Relaxed structures: Ge4SeTe3

Hydrostatic pressure was applied to Ge4SeTe3. The atoms and the lattice relaxed at each pressure.

Ge4SeTe3 (C2/m), unstable to distortion according to a learned potential, relaxed in PBEsol (GPAW):
{"group": "C2/m", "cell": {"a": 13.622, "b": 4.112, "c": 7.109, "beta": 99.98}, "sites": [["Ge", "4i", 0.1185, 0, 0.384], ["Ge", "4i", 0.1232, 0.5, 0.8635], ["Se", "2d", 0, 0.5, 0.5], ["Te", "2a", 0, 0, 0], ["Te", "4i", 0.2437, 0.5, 0.2487]]}

Ge4SeTe3 (C2/m), unstable to distortion according to a learned potential, relaxed in LDA (CP2K):
{"group": "C2/m", "cell": {"a": 13.587, "b": 4.103, "c": 7.091, "beta": 99.96}, "sites": [["Ge", "4i", 0.1182, 0, 0.3844], ["Ge", "4i", 0.1231, 0.5, 0.8629], ["Se", "2d", 0, 0.5, 0.5], ["Te", "2a", 0, 0, 0], ["Te", "4i", 0.2438, 0.5, 0.249]]}

Ge4SeTe3 (C2/m), at 2 GPa, relaxed in r2SCAN (VASP):
{"group": "C2/m", "cell": {"a": 13.637, "b": 4.119, "c": 7.121, "beta": 99.99}, "sites": [["Ge", "4i", 0.1186, 0, 0.3831], ["Ge", "4i", 0.1235, 0.5, 0.8649], ["Se", "2d", 0, 0.5, 0.5], ["Te", "2a", 0, 0, 0], ["Te", "4i", 0.2441, 0.5, 0.2491]]}

Ge4SeTe3 (C2/m), at 2 GPa, relaxed in PBEsol (GPAW):
{"group": "C2/m", "cell": {"a": 13.485, "b": 4.07, "c": 7.033, "beta": 99.95}, "sites": [["Ge", "4i", 0.1185, 0, 0.3844], ["Ge", "4i", 0.1232, 0.5, 0.8631], ["Se", "2d", 0, 0.5, 0.5], ["Te", "2a", 0, 0, 0], ["Te", "4i", 0.2434, 0.5, 0.2486]]}

Ge4SeTe3 (C2/m), at 2 GPa, relaxed in LDA (CP2K):
{"group": "C2/m", "cell": {"a": 13.463, "b": 4.061, "c": 7.007, "beta": 99.88}, "sites": [["Ge", "4i", 0.1182, 0, 0.3848], ["Ge", "4i", 0.1232, 0.5, 0.8626], ["Se", "2d", 0, 0.5, 0.5], ["Te", "2a", 0, 0, 0], ["Te", "4i", 0.2435, 0.5, 0.2489]]}

Ge4SeTe3 (C2/m), at 4 GPa, relaxed in r2SCAN (VASP):
{"group": "C2/m", "cell": {"a": 13.521, "b": 4.078, "c": 7.03, "beta": 99.83}, "sites": [["Ge", "4i", 0.1188, 0, 0.3834], ["Ge", "4i", 0.1234, 0.5, 0.8642], ["Se", "2d", 0, 0.5, 0.5], ["Te", "2a", 0, 0, 0], ["Te", "4i", 0.2439, 0.5, 0.2489]]}

Ge4SeTe3 (C2/m), at 4 GPa, relaxed in PBEsol (GPAW):
{"group": "C2/m", "cell": {"a": 13.381, "b": 4.032, "c": 6.95, "beta": 99.8}, "sites": [["Ge", "4i", 0.1184, 0, 0.3849], ["Ge", "4i", 0.1233, 0.5, 0.8627], ["Se", "2d", 0, 0.5, 0.5], ["Te", "2a", 0, 0, 0], ["Te", "4i", 0.2432, 0.5, 0.2485]]}

Ge4SeTe3 (C2/m), at 4 GPa, relaxed in LDA (CP2K):
{"group": "C2/m", "cell": {"a": 13.333, "b": 4.023, "c": 6.943, "beta": 99.89}, "sites": [["Ge", "4i", 0.1182, 0, 0.3849], ["Ge", "4i", 0.1231, 0.5, 0.8625], ["Se", "2d", 0, 0.5, 0.5], ["Te", "2a", 0, 0, 0], ["Te", "4i", 0.2434, 0.5, 0.2489]]}

Ge4SeTe3 (C2/m), at 8 GPa, relaxed in r2SCAN (VASP):
{"group": "C2/m", "cell": {"a": 13.272, "b": 4.004, "c": 6.926, "beta": 99.98}, "sites": [["Ge", "4i", 0.1186, 0, 0.3838], ["Ge", "4i", 0.1234, 0.5, 0.8638], ["Se", "2d", 0, 0.5, 0.5], ["Te", "2a", 0, 0, 0], ["Te", "4i", 0.2437, 0.5, 0.2493]]}

Ge4SeTe3 (C2/m), at 8 GPa, relaxed in PBEsol (GPAW):
{"group": "C2/m", "cell": {"a": 13.141, "b": 3.963, "c": 6.859, "beta": 100.01}, "sites": [["Ge", "4i", 0.1183, 0, 0.3852], ["Ge", "4i", 0.1233, 0.5, 0.8623], ["Se", "2d", 0, 0.5, 0.5], ["Te", "2a", 0, 0, 0], ["Te", "4i", 0.2429, 0.5, 0.2488]]}

Ge4SeTe3 (C2/m), at 8 GPa, relaxed in LDA (CP2K):
{"group": "C2/m", "cell": {"a": 13.108, "b": 3.957, "c": 6.845, "beta": 99.99}, "sites": [["Ge", "4i", 0.1181, 0, 0.3852], ["Ge", "4i", 0.1232, 0.5, 0.8623], ["Se", "2d", 0, 0.5, 0.5], ["Te", "2a", 0, 0, 0], ["Te", "4i", 0.2432, 0.5, 0.2492]]}
